Relaxed structures: Ge

In pure Ge, one Ge atom in 32 was replaced by B or Si. All runs used one cell of 32 atoms, in which the atoms and the lattice relaxed.

B substituting for Ge in Ge (Ia-3), 1 in 32, relaxed in PBE (GPAW):
{"group": "R3", "cell": {"a": 9.844, "c": 24.304}, "sites": [["B", "3a", 0, 0, 0.3272], ["Ge", "3a", 0, 0, 0.0699], ["Ge", "3a", 0, 0, 0.172], ["Ge", "3a", 0, 0, 0.4138], ["Ge", "3a", 0, 0, 0.5765], ["Ge", "3a", 0, 0, 0.6777], ["Ge", "3a", 0, 0, 0.8241], ["Ge", "3a", 0, 0, 0.9262], ["Ge", "9b", 0.0286, 0.2661, 0.1898], ["Ge", "9b", 0.0319, 0.2678, 0.942], ["Ge", "9b", 0.0341, 0.265, 0.4404], ["Ge", "9b", 0.0417, 0.2686, 0.6929], ["Ge", "9b", 0.0839, 0.6798, 0.7233], ["Ge", "9b", 0.0927, 0.6927, 0.4769], ["Ge", "9b", 0.0967, 0.7031, 0.2292], ["Ge", "9b", 0.1341, 0.6965, 0.9765]]}

Si substituting for Ge in Ge (Ia-3), 1 in 32, relaxed in PBE (GPAW):
{"group": "R3", "cell": {"a": 9.964, "c": 24.446}, "sites": [["Ge", "3a", 0, 0, 0.0738], ["Ge", "3a", 0, 0, 0.1754], ["Ge", "3a", 0, 0, 0.4232], ["Ge", "3a", 0, 0, 0.5751], ["Ge", "3a", 0, 0, 0.6763], ["Ge", "3a", 0, 0, 0.8246], ["Ge", "3a", 0, 0, 0.926], ["Ge", "9b", 0.0305, 0.2658, 0.191], ["Ge", "9b", 0.031, 0.266, 0.9415], ["Ge", "9b", 0.0325, 0.2661, 0.4411], ["Ge", "9b", 0.0339, 0.2664, 0.6917], ["Ge", "9b", 0.096, 0.6944, 0.725], ["Ge", "9b", 0.098, 0.697, 0.4756], ["Ge", "9b", 0.0993, 0.6996, 0.2257], ["Ge", "9b", 0.1047, 0.6978, 0.9753], ["Si", "3a", 0, 0, 0.3244]]}
